Relaxed structures: TaW2Mo2C5

Hydrostatic pressure was applied to TaW2Mo2C5. The atoms and the lattice relaxed at each pressure.

TaW2Mo2C5 (P3m1), at 1.5 GPa, relaxed in PBE:
{"group": "P3m1", "cell": {"a": 2.937, "c": 14.23}, "sites": [["C", "1c", "2/3", "1/3", 0.0006], ["C", "1c", "2/3", "1/3", 0.198], ["C", "1c", "2/3", "1/3", 0.3937], ["C", "1c", "2/3", "1/3", 0.6052], ["C", "1c", "2/3", "1/3", 0.8023], ["Mo", "1a", 0, 0, 0.1001], ["Mo", "1a", 0, 0, 0.298], ["Ta", "1a", 0, 0, 0.4993], ["W", "1a", 0, 0, 0.7015], ["W", "1a", 0, 0, 0.9013]]}

TaW2Mo2C5 (P3m1), at 3 GPa, relaxed in PBE:
{"group": "P3m1", "cell": {"a": 2.932, "c": 14.214}, "sites": [["C", "1c", "2/3", "1/3", 0.0007], ["C", "1c", "2/3", "1/3", 0.1981], ["C", "1c", "2/3", "1/3", 0.3937], ["C", "1c", "2/3", "1/3", 0.6051], ["C", "1c", "2/3", "1/3", 0.8023], ["Mo", "1a", 0, 0, 0.1001], ["Mo", "1a", 0, 0, 0.298], ["Ta", "1a", 0, 0, 0.4993], ["W", "1a", 0, 0, 0.7015], ["W", "1a", 0, 0, 0.9013]]}

TaW2Mo2C5 (P3m1), at 4.5 GPa, relaxed in PBE:
{"group": "P3m1", "cell": {"a": 2.928, "c": 14.198}, "sites": [["C", "1c", "2/3", "1/3", 0.0007], ["C", "1c", "2/3", "1/3", 0.1981], ["C", "1c", "2/3", "1/3", 0.3937], ["C", "1c", "2/3", "1/3", 0.6051], ["C", "1c", "2/3", "1/3", 0.8023], ["Mo", "1a", 0, 0, 0.1001], ["Mo", "1a", 0, 0, 0.298], ["Ta", "1a", 0, 0, 0.4993], ["W", "1a", 0, 0, 0.7015], ["W", "1a", 0, 0, 0.9013]]}

TaW2Mo2C5 (P3m1), at 6 GPa, relaxed in PBE:
{"group": "P3m1", "cell": {"a": 2.923, "c": 14.182}, "sites": [["C", "1c", "2/3", "1/3", 0.0007], ["C", "1c", "2/3", "1/3", 0.1981], ["C", "1c", "2/3", "1/3", 0.3937], ["C", "1c", "2/3", "1/3", 0.6051], ["C", "1c", "2/3", "1/3", 0.8023], ["Mo", "1a", 0, 0, 0.1001], ["Mo", "1a", 0, 0, 0.298], ["Ta", "1a", 0, 0, 0.4993], ["W", "1a", 0, 0, 0.7015], ["W", "1a", 0, 0, 0.9013]]}
